Relaxed structures: In2AlNAs2

In In2AlNAs2, every In atom was replaced by Ga or Sb. Each began in the structure of In2AlNAs2, and the atoms and the lattice relaxed within its symmetry.

In2AlNAs2 (P-3m1), relaxed in WC (GPAW):
{"group": "P-3m1", "cell": {"a": 3.593, "c": 9.503}, "sites": [["Al", "1a", 0, 0, 0], ["As", "2d", "1/3", "2/3", 0.8385], ["In", "2d", "1/3", "2/3", 0.3659], ["N", "1b", 0, 0, 0.5]]}

In2AlNAs2 (P-3m1), relaxed in OFR2 (VASP):
{"group": "P-3m1", "cell": {"a": 3.609, "c": 9.403}, "sites": [["Al", "1a", 0, 0, 0], ["As", "2d", "1/3", "2/3", 0.8386], ["In", "2d", "1/3", "2/3", 0.364], ["N", "1b", 0, 0, 0.5]]}

Ga2AlNAs2 (P-3m1), unstable to distortion according to a learned potential, relaxed in PBEsol (VASP):
{"group": "P-3m1", "cell": {"a": 3.366, "c": 9.418}, "sites": [["Al", "1a", 0, 0, 0], ["As", "2d", "1/3", "2/3", 0.8224], ["Ga", "2d", "1/3", "2/3", 0.3785], ["N", "1b", 0, 0, 0.5]]}

Ga2AlNAs2 (P-3m1), unstable to distortion according to a learned potential, relaxed in WC (GPAW):
{"group": "P-3m1", "cell": {"a": 3.374, "c": 9.426}, "sites": [["Al", "1a", 0, 0, 0], ["As", "2d", "1/3", "2/3", 0.8229], ["Ga", "2d", "1/3", "2/3", 0.3784], ["N", "1b", 0, 0, 0.5]]}

Ga2AlNAs2 (P-3m1), unstable to distortion according to a learned potential, relaxed in OFR2 (VASP):
{"group": "P-3m1", "cell": {"a": 3.42, "c": 9.07}, "sites": [["Al", "1a", 0, 0, 0], ["As", "2d", "1/3", "2/3", 0.8217], ["Ga", "2d", "1/3", "2/3", 0.3744], ["N", "1b", 0, 0, 0.5]]}

Sb2AlNAs2 (P-3m1), unstable to distortion according to a learned potential, relaxed in PBEsol (VASP):
{"group": "P-3m1", "cell": {"a": 3.783, "c": 9.051}, "sites": [["Al", "1a", 0, 0, 0], ["As", "2d", "1/3", "2/3", 0.8411], ["N", "1b", 0, 0, 0.5], ["Sb", "2d", "1/3", "2/3", 0.361]]}

Sb2AlNAs2 (P-3m1), unstable to distortion according to a learned potential, relaxed in WC (GPAW):
{"group": "P-3m1", "cell": {"a": 3.787, "c": 9.064}, "sites": [["Al", "1a", 0, 0, 0], ["As", "2d", "1/3", "2/3", 0.8408], ["N", "1b", 0, 0, 0.5], ["Sb", "2d", "1/3", "2/3", 0.3608]]}

Sb2AlNAs2 (P-3m1), unstable to distortion according to a learned potential, relaxed in OFR2 (VASP):
{"group": "P-3m1", "cell": {"a": 3.787, "c": 9.066}, "sites": [["Al", "1a", 0, 0, 0], ["As", "2d", "1/3", "2/3", 0.8411], ["N", "1b", 0, 0, 0.5], ["Sb", "2d", "1/3", "2/3", 0.3597]]}

Ga2AlNAs2 (P-3m1), held on the lattice of In2AlNAs2, relaxed in r2SCAN (VASP):
{"group": "P-3m1", "cell": {"a": 3.632, "c": 9.35}, "sites": [["Al", "1a", 0, 0, 0], ["As", "2d", "1/3", "2/3", 0.827], ["Ga", "2d", "1/3", "2/3", 0.3759], ["N", "1b", 0, 0, 0.5]]}

Ga2AlNAs2 (P-3m1), held on the lattice of In2AlNAs2, relaxed in PBEsol (VASP):
{"group": "P-3m1", "cell": {"a": 3.59, "c": 9.505}, "sites": [["Al", "1a", 0, 0, 0], ["As", "2d", "1/3", "2/3", 0.8271], ["Ga", "2d", "1/3", "2/3", 0.38], ["N", "1b", 0, 0, 0.5]]}

Ga2AlNAs2 (P-3m1), held on the lattice of In2AlNAs2, relaxed in WC (GPAW):
{"group": "P-3m1", "cell": {"a": 3.593, "c": 9.504}, "sites": [["Al", "1a", 0, 0, 0], ["As", "2d", "1/3", "2/3", 0.8269], ["Ga", "2d", "1/3", "2/3", 0.3803], ["N", "1b", 0, 0, 0.5]]}

Ga2AlNAs2 (P-3m1), held on the lattice of In2AlNAs2, relaxed in OFR2 (VASP):
{"group": "P-3m1", "cell": {"a": 3.609, "c": 9.402}, "sites": [["Al", "1a", 0, 0, 0], ["As", "2d", "1/3", "2/3", 0.8267], ["Ga", "2d", "1/3", "2/3", 0.3773], ["N", "1b", 0, 0, 0.5]]}
